Trigonal NbGeCSi from first principles

This crystal was derived from TiGeCSi (P3m1; itself made from SiC by substitution) by replacing Ti by Nb.

Method
PBEsol: plane-wave DFT (Quantum ESPRESSO), gave the structure
PET-OMAD-S: machine-learned potential, relaxed for itself

Computing times, on virtual CPUs of a shared server
Method | k-points | One run
PBEsol (Quantum ESPRESSO) | 13×13×7 | 2.2 min on 1 CPU
PET-OMAD-S | n/a | under 1 s on 1 CPU
One run is the wall time to compute the 4-atom cell from scratch, at fixed geometry with those k-points, plus any analysis of its bands, orbitals and charges, which differs between methods.

The density of states is a broadened average over interpolated bands, and can be 20% or more from the value at the Fermi level itself. The formation energy's elemental references include diamond-cubic C. The Fermi velocity is from interpolated bands, which at times puts it 10 to 20% too low.

Structure
The crystal is trigonal (P3m1). Its primitive cell in extended XYZ format, in Å:
4
Lattice="3.6672 0 0 -1.8336 -3.1759 0 0 0 -5.5377" pbc="T T T"
C 1.834 -1.059 -0.455
Si 1.834 -1.059 -2.345
Nb 0 -2.117 -0.61
Ge 0 -2.117 -3.512

Properties
Formation energy (eV/atom): PBEsol gives 0.151, PET-OMAD-S gives 0.143
Volume per atom (Å³): PBEsol gives 16.12, PET-OMAD-S gives 16.12
Bulk modulus (GPa): PET-OMAD-S gives 122
Density of states at E_F (states/eV per atom): PBEsol gives 0.34
Mean Fermi velocity (10⁵ m/s): PBEsol gives 5.9

It has no band gap in PBEsol, and the states at the Fermi level are mainly Nb d.

Stability
At 0 K, PET-OMAD-S finds no imaginary vibration in a supercell of 32 atoms. In PBEsol it is unstable against its elements.